Computed properties of C4H3OsO4P (Cc)

C4H3OsO4P was built from C4H3FeO4P (Cc) by replacing Fe by Os.

The geometry is from HSE06+D3 (VASP, 520 eV cutoff) under symmetry constraints. Values from r2SCAN+D3(BJ) (our DFT code) follow a separate relaxation.

Computing times, on virtual CPUs of a shared AMD EPYC server
Method | k-points | One run
HSE06+D3 (VASP) | 3×3×2 | not given
r2SCAN+D3(BJ) (our DFT code) | 4×4×2 | 82 s on 1 CPU
r2SCAN+rVV10 (our DFT code) | 4×4×2 | 48 s on 1 CPU
M06-2X (VASP) | 2×2×1 | not given
One run is the wall time to compute the 26-atom cell from scratch, at fixed geometry with those k-points, plus any analysis of its bands, orbitals and charges, which differs between methods. Semilocal runs correct the energies, forces and stresses of HSE06+D3 (VASP) for a coarse k-mesh, and a single run's time leaves them out.

Spin-orbit coupling is left out of the properties listed below, though the crystal holds Os. The formation energy's elemental references include diamond-cubic C and orthorhombic P. HSE06+D3 (VASP): In tests on layered crystals, this functional mostly had a layer's own lattice within 1%, but put the layers 2 to 3% too far apart. The HSE06+D3 k-mesh is coarse, which can put its gap about 0.05 eV off.

data_C4H3OsO4P
_symmetry_space_group_name_H-M 'Cc'
_symmetry_Int_Tables_number 9
_cell_length_a 12.162
_cell_length_b 7.134
_cell_length_c 9.341
_cell_angle_alpha 90
_cell_angle_beta 107.27
_cell_angle_gamma 90
loop_
_atom_site_label
_atom_site_fract_x
_atom_site_fract_y
_atom_site_fract_z
H1 0.129 0.2921 0.0429
H2 0.099 0.001 0.9847
H3 0.0206 0.2146 0.8242
C1 0.2474 0.6693 0.147
C2 0.2945 0.1823 0.3972
C3 0.4692 0.1919 0.7395
C4 0.3722 0.4024 0.0521
O1 0.1698 0.6669 0.193
O2 0.2435 0.0945 0.2952
O3 0.0251 0.3903 0.3418
O4 0.3683 0.2409 0.0432
P1 0.0386 0.1698 0.975
Os1 0.3766 0.6714 0.0682

Band gap (eV): HSE06+D3 gives 4.22, r2SCAN+D3(BJ) gives 3.33
Formation energy (eV/atom): r2SCAN+D3(BJ) gives −0.538
Volume per atom (Å³): HSE06+D3 gives 14.88, r2SCAN+D3(BJ) gives 14.22
Harmonic-mean electron mass (m_e): HSE06+D3 gives 3.529, r2SCAN+D3(BJ) gives 3.516

In HSE06+D3 the gap is indirect; the valence edge is mainly Os d and O p. M06-2X typically makes a semiconductor's gap 2.3 eV too wide. The hybrid M06-2X in the program VASP disagrees on the band gap, giving 6.90 eV.

At 0 K, rVV10 in our DFT code finds no imaginary vibration at the zone centre, though the machine-learned potential SevenNet-l3i5+D3(BJ) finds almost no stiffness against one strain.